Computed properties of TiNbNO3 (P21)

This crystal was built from ZrNbNO3 (P21; itself made from HfTaNO3 by substitution) by replacing Zr by Ti.

VASP relaxed the cell in PBEsol, with PBE PAW potentials (N, O, Ti_sv, Nb_sv), a 520 eV cutoff, Gaussian smearing of 0.02 eV. That geometry also served for the hybrid HSE06 (VASP) and SCAN (VASP). A copy was also relaxed with the machine-learned potential MACE-MPA-0.

Computing times, on virtual CPUs of a shared Intel Xeon server
Method | k-points | One run
PBEsol (VASP) | 5×5×5 | 3.4 min on 1 CPU
SCAN (VASP) | 5×5×5 | 4.2 min on 2 CPUs
HSE06 (VASP) | 3×3×3 | 3.2 min on 8 CPUs
MACE-MPA-0 | n/a | under 1 s on 1 CPU
One run is the wall time to compute the 12-atom cell from scratch, at fixed geometry with those k-points, plus any analysis of its bands, orbitals and charges, which differs between methods.

A static permittivity above about 25 can be sensitive to the pseudopotential for Ti. Programs then differ by 10 to 40%, and two that agree can share an error.

The crystal is monoclinic, P21 (No. 4), with a = 4.877 Å, b = 4.952 Å, c = 5.106 Å, β = 100.1°. Its sites are N 2a (0.447, 0.261, 0.223); O 2a (0.065, 0.820, 0.107), 2a (0.058, 0.673, 0.594), 2a (0.441, 0.248, 0.719); Ti 2a (0.717, 0.446, 0.530); Nb 2a (0.712, 0.054, 0.037). Ti has 2 N at 2.07 to 2.24 and 5 O at 1.92 to 2.07 Å; Nb has 2 N at 2.02 and 5 O at 1.93 to 2.17 Å.

Property | Method and value
Band gap (eV) | PBEsol gives 2.04, HSE06 gives 3.40, SCAN gives 2.39
Formation energy (eV/atom) | PBEsol gives −2.500, MACE-MPA-0 gives −2.411
Volume per atom (Å³) | PBEsol gives 10.11, MACE-MPA-0 gives 10.66
Mean static permittivity | PBEsol gives 28.8
Bulk modulus (GPa) | PBEsol gives 229, MACE-MPA-0 gives 166
Mean electronic permittivity | PBEsol gives 9.04

In PBEsol the gap is indirect; the valence edge is mainly O p and N p; the conduction edge is mainly Ti d and Nb d.

At 0 K, PBEsol finds no imaginary vibration at the zone centre.